Relaxed structures: BeMg3SeTeS2

A uniaxial stress strained BeMg3SeTeS2 along [010]. Positive strain is tensile. Indices refer to the conventional cell of the ordered crystal (Cm). The atoms and the rest of the lattice relaxed, so that the only stress is the imposed one.

BeMg3SeTeS2 (Cm), -1.6% uniaxial strain along [010], relaxed in r2SCAN:
{"group": "Cm", "cell": {"a": 14.83, "b": 4.02, "c": 7.087, "beta": 116.95}, "sites": [["Be", "2a", 0.4936, 0, 0.1342], ["Mg", "2a", 0.2492, 0.5, 0.0971], ["Mg", "2a", 0.2598, 0, 0.5846], ["Mg", "2a", 0.4995, 0.5, 0.6908], ["S", "2a", 0.0579, 0.5, 0.9185], ["S", "2a", 0.3168, 0.5, 0.4817], ["Se", "2a", 0.3205, 0, 0.9828], ["Te", "2a", 0.0527, 0, 0.3602]]}

BeMg3SeTeS2 (Cm), -1.6% uniaxial strain along [010], relaxed in PBEsol:
{"group": "Cm", "cell": {"a": 14.733, "b": 4.006, "c": 7.068, "beta": 116.79}, "sites": [["Be", "2a", 0.4934, 0, 0.1338], ["Mg", "2a", 0.0004, 0, 0.6914], ["Mg", "2a", 0.2493, 0.5, 0.0983], ["Mg", "2a", 0.2592, 0, 0.5846], ["S", "2a", 0.058, 0.5, 0.9197], ["S", "2a", 0.3171, 0.5, 0.4822], ["Se", "2a", 0.321, 0, 0.9832], ["Te", "2a", 0.0516, 0, 0.3568]]}

BeMg3SeTeS2 (Cm), -0.8% uniaxial strain along [010], relaxed in r2SCAN:
{"group": "Cm", "cell": {"a": 14.792, "b": 4.053, "c": 7.066, "beta": 116.88}, "sites": [["Be", "2a", 0.4935, 0, 0.1338], ["Mg", "2a", 0.2494, 0.5, 0.0975], ["Mg", "2a", 0.2602, 0, 0.5849], ["Mg", "2a", 0.4999, 0.5, 0.6911], ["S", "2a", 0.0577, 0.5, 0.9169], ["S", "2a", 0.3166, 0.5, 0.4831], ["Se", "2a", 0.3201, 0, 0.984], ["Te", "2a", 0.0527, 0, 0.3587]]}

BeMg3SeTeS2 (Cm), -0.8% uniaxial strain along [010], relaxed in PBEsol:
{"group": "Cm", "cell": {"a": 14.692, "b": 4.039, "c": 7.046, "beta": 116.71}, "sites": [["Be", "2a", 0.0067, 0.5, 0.8666], ["Mg", "2a", 0.2403, 0.5, 0.415], ["Mg", "2a", 0.2506, 0, 0.9012], ["Mg", "2a", 0.4992, 0.5, 0.3084], ["S", "2a", 0.1831, 0, 0.5162], ["S", "2a", 0.4423, 0, 0.0821], ["Se", "2a", 0.1794, 0.5, 0.0155], ["Te", "2a", 0.4484, 0.5, 0.645]]}

BeMg3SeTeS2 (Cm), +0.8% uniaxial strain along [010], relaxed in r2SCAN:
{"group": "Cm", "cell": {"a": 14.713, "b": 4.118, "c": 7.021, "beta": 116.7}, "sites": [["Be", "2a", 0.4934, 0, 0.1329], ["Mg", "2a", 0.0005, 0, 0.6916], ["Mg", "2a", 0.2496, 0.5, 0.0985], ["Mg", "2a", 0.261, 0, 0.5855], ["S", "2a", 0.0571, 0.5, 0.9134], ["S", "2a", 0.3163, 0.5, 0.4862], ["Se", "2a", 0.3194, 0, 0.9865], ["Te", "2a", 0.0527, 0, 0.3555]]}

BeMg3SeTeS2 (Cm), +0.8% uniaxial strain along [010], relaxed in PBEsol:
{"group": "Cm", "cell": {"a": 14.609, "b": 4.104, "c": 7.001, "beta": 116.58}, "sites": [["Be", "2a", 0.4931, 0, 0.1326], ["Mg", "2a", 0.0016, 0, 0.6921], ["Mg", "2a", 0.2496, 0.5, 0.0998], ["Mg", "2a", 0.2607, 0, 0.5857], ["S", "2a", 0.057, 0.5, 0.9142], ["S", "2a", 0.3166, 0.5, 0.4869], ["Se", "2a", 0.3198, 0, 0.987], ["Te", "2a", 0.0516, 0, 0.3517]]}

BeMg3SeTeS2 (Cm), +1.6% uniaxial strain along [010], relaxed in r2SCAN:
{"group": "Cm", "cell": {"a": 14.673, "b": 4.151, "c": 6.998, "beta": 116.62}, "sites": [["Be", "2a", 0.0067, 0.5, 0.8676], ["Mg", "2a", 0.2385, 0.5, 0.4142], ["Mg", "2a", 0.2503, 0, 0.9011], ["Mg", "2a", 0.4991, 0.5, 0.3082], ["S", "2a", 0.1838, 0, 0.5122], ["S", "2a", 0.4432, 0, 0.0883], ["Se", "2a", 0.1809, 0.5, 0.0122], ["Te", "2a", 0.4473, 0.5, 0.6462]]}

BeMg3SeTeS2 (Cm), +1.6% uniaxial strain along [010], relaxed in PBEsol:
{"group": "Cm", "cell": {"a": 14.565, "b": 4.136, "c": 6.978, "beta": 116.5}, "sites": [["Be", "2a", 0.493, 0, 0.1321], ["Mg", "2a", 0.002, 0, 0.6922], ["Mg", "2a", 0.2497, 0.5, 0.1004], ["Mg", "2a", 0.2612, 0, 0.5861], ["S", "2a", 0.0566, 0.5, 0.9123], ["S", "2a", 0.3164, 0.5, 0.4886], ["Se", "2a", 0.3193, 0, 0.9884], ["Te", "2a", 0.0517, 0, 0.3499]]}

BeMg3SeTeS2 (Cm), +1.6% uniaxial strain along [010], other dimensions held, relaxed in r2SCAN:
{"group": "Cm", "cell": {"a": 14.754, "b": 4.151, "c": 7.044, "beta": 116.78}, "sites": [["Be", "2a", 0.0066, 0.5, 0.8674], ["Mg", "2a", 0.2388, 0.5, 0.4147], ["Mg", "2a", 0.25, 0, 0.9012], ["Mg", "2a", 0.4995, 0.5, 0.3082], ["S", "2a", 0.1839, 0, 0.5133], ["S", "2a", 0.4431, 0, 0.0869], ["Se", "2a", 0.1807, 0.5, 0.0133], ["Te", "2a", 0.4474, 0.5, 0.645]]}

BeMg3SeTeS2 (Cm), +1.6% uniaxial strain along [010], other dimensions held, relaxed in PBEsol:
{"group": "Cm", "cell": {"a": 14.652, "b": 4.136, "c": 7.024, "beta": 116.64}, "sites": [["Be", "2a", 0.4933, 0, 0.1323], ["Mg", "2a", 0.0015, 0, 0.6923], ["Mg", "2a", 0.25, 0.5, 0.1001], ["Mg", "2a", 0.2609, 0, 0.5856], ["S", "2a", 0.0568, 0.5, 0.9138], ["S", "2a", 0.3163, 0.5, 0.4875], ["Se", "2a", 0.3197, 0, 0.9873], ["Te", "2a", 0.0515, 0, 0.3511]]}
